Magnetic moments of Ca2FeSbO6 (P21/m)

The starting structure is Materials Project mp-1372141.

VASP relaxed the atoms and the lattice in PBE+U, with PBE PAW potentials (O, Ca_pv, Fe_pv, Sb), a 520 eV cutoff, Gaussian smearing of 0.05 eV, U = 5.3 eV on Fe d and 4×3×4 k-points along the computed cell's own vectors. r2SCAN was run once at that geometry, with no U, from the same starting spins. The spins are collinear and spin–orbit coupling is left out, so no moment has an orbital part. An atom's moment is the part within a sphere round it, so the atoms' moments needn't add up to the cell's. In a test, such moments on V to Ni lay typically 0.2 to 0.4 μB from measured ordered moments. In a test, a search of spin orders like the one below ended with antiparallel spins for three in four known antiferromagnets, and with parallel ones for seven in eight ferromagnets.

Computing times, on virtual CPUs of a shared server
Method | k-points | Work | Runs | Total CPU time
PBE+U (VASP) | 4×3×4 | 1 cell of 20 atoms, relaxed | 5 | 81 min
r2SCAN (VASP) | 4×3×4 | 1 cell of 20 atoms, fixed geometry | 1 | 60 min
A total includes any relaxation, mostly from another method's geometry, and further runs for band edges, spin states, other properties or references, whose cells and meshes can differ.

The PBE+U formation energy is against the pure elements, each relaxed by the same method but with no U on Fe. It includes the fitted corrections of Wang et al. (2021) that the Materials Project uses: −0.687 eV for each O and −2.256 eV for each Fe. In a test on known compounds, such values lay typically 0.05 eV per atom from measured enthalpies, and over 0.18 in one case of ten. It doesn't show whether the crystal is stable against other compounds.

The crystal is monoclinic (P21/m). Its 20-atom cell in POSCAR format:
Ca2FeSbO6
1.0
5.4883 0 0.0052
0 7.7924 0
-0.0126 0 5.6522
O Ca Fe Sb
12 4 2 2
Direct
0.7071 0.4507 0.3032
0.8065 0.0502 0.7909
0.2929 0.9507 0.6968
0.1935 0.5502 0.2091
0.8065 0.4498 0.7909
0.1935 0.9498 0.2091
0.1045 0.25 0.4656
0.7071 0.0493 0.3032
0.5828 0.75 0.0276
0.2929 0.5493 0.6968
0.8955 0.75 0.5344
0.4172 0.25 0.9724
0.4822 0.75 0.4343
0.5178 0.25 0.5657
0.0034 0.75 0.9571
0.9966 0.25 0.0429
0.5 0.5 0
0.5 0 0
0 0.5 0.5
0 0 0.5

Spin moments in μB, in the same order of atoms:
PBE+U: 0.06 −0.06 −0.06 0.06 0.06 −0.06 0.00 −0.06 0.00 0.06 0.00 0.00 0.00 0.00 0.00 0.00 4.27 −4.27 0.03 −0.03
r2SCAN: 0.08 −0.08 −0.08 0.08 0.08 −0.08 0.00 −0.08 0.00 0.08 0.00 0.00 0.00 0.00 0.00 0.00 4.08 −4.08 0.03 −0.03

Net spin moment of the 20-atom cell: PBE+U gives 0.00 μB, r2SCAN gives 0.00 μB
Formation energy: PBE+U gives −2.537 eV/atom
Volume: PBE+U gives 12.09 Å³ per atom

In PBE+U the state given has antiparallel spins that cancel, and a gap at the computed k-points. Its spins started with sizes of 5 μB on Fe. The crystal was first relaxed from a start with parallel spins, and one other pattern of signs was then tried at that geometry. That lay 73 meV per atom of Fe below the first state, so it was relaxed in its turn and is the one given. The first had parallel spins, with a net moment of 10.00 μB for this cell. An order that wasn't tried may lie lower. The relaxation kept the symmetry of the atoms and their starting spins. Any distortions of under 0.02 Å were then averaged out.